Relaxed structures: Hf5Te4

Shear strain was applied to Hf5Te4 between [001] and [100]. The strain is the decrease of the right angle between them, in hundredths of a radian. Only the atoms relaxed in the strained cells.

Hf5Te4 (I4/m), +1.5% shear strain between [001] and [100], relaxed in r2SCAN (VASP):
{"group": "P-1", "cell": {"a": 3.785, "b": 7.784, "c": 7.784, "alpha": 86.9, "beta": 76.54, "gamma": 76.54}, "sites": [["Hf", "1a", 0, 0, 0], ["Hf", "2i", 0.3146, 0.0585, 0.321], ["Hf", "2i", 0.3709, 0.321, 0.9415], ["Te", "2i", 0.0509, 0.2316, 0.6639], ["Te", "2i", 0.2772, 0.664, 0.7683]]}

Hf5Te4 (I4/m), +1.5% shear strain between [001] and [100], relaxed in PBEsol (VASP):
{"group": "P-1", "cell": {"a": 3.729, "b": 7.708, "c": 7.708, "alpha": 86.93, "beta": 76.61, "gamma": 76.61}, "sites": [["Hf", "1a", 0, 0, 0], ["Hf", "2i", 0.3148, 0.0575, 0.3214], ["Hf", "2i", 0.3702, 0.3214, 0.9425], ["Te", "2i", 0.0495, 0.2359, 0.662], ["Te", "2i", 0.2801, 0.662, 0.7641]]}

Hf5Te4 (I4/m), +3% shear strain between [001] and [100], relaxed in r2SCAN (VASP):
{"group": "P-1", "cell": {"a": 3.786, "b": 7.765, "c": 7.765, "alpha": 87.17, "beta": 77.11, "gamma": 77.11}, "sites": [["Hf", "1a", 0, 0, 0], ["Hf", "2i", 0.3189, 0.0586, 0.3209], ["Hf", "2i", 0.3731, 0.3209, 0.9415], ["Te", "2i", 0.0496, 0.2315, 0.6638], ["Te", "2i", 0.2706, 0.6639, 0.7684]]}

Hf5Te4 (I4/m), +3% shear strain between [001] and [100], relaxed in PBEsol (VASP):
{"group": "P-1", "cell": {"a": 3.729, "b": 7.689, "c": 7.689, "alpha": 87.2, "beta": 77.18, "gamma": 77.18}, "sites": [["Hf", "1a", 0, 0, 0], ["Hf", "2i", 0.3191, 0.0576, 0.3213], ["Hf", "2i", 0.3724, 0.3213, 0.9425], ["Te", "2i", 0.048, 0.2358, 0.6619], ["Te", "2i", 0.2731, 0.6619, 0.7642]]}

Hf5Te4 (I4/m), +4.5% shear strain between [001] and [100], relaxed in r2SCAN (VASP):
{"group": "P-1", "cell": {"a": 3.786, "b": 7.746, "c": 7.746, "alpha": 87.43, "beta": 77.68, "gamma": 77.68}, "sites": [["Hf", "1a", 0, 0, 0], ["Hf", "2i", 0.3233, 0.0587, 0.3207], ["Hf", "2i", 0.3752, 0.3208, 0.9415], ["Te", "2i", 0.0483, 0.2312, 0.6637], ["Te", "2i", 0.2639, 0.6638, 0.7685]]}

Hf5Te4 (I4/m), +4.5% shear strain between [001] and [100], relaxed in PBEsol (VASP):
{"group": "P-1", "cell": {"a": 3.73, "b": 7.67, "c": 7.67, "alpha": 87.46, "beta": 77.76, "gamma": 77.76}, "sites": [["Hf", "1a", 0, 0, 0], ["Hf", "2i", 0.3235, 0.0577, 0.3211], ["Hf", "2i", 0.3747, 0.3211, 0.9425], ["Te", "2i", 0.0467, 0.2355, 0.6618], ["Te", "2i", 0.2661, 0.6618, 0.7643]]}
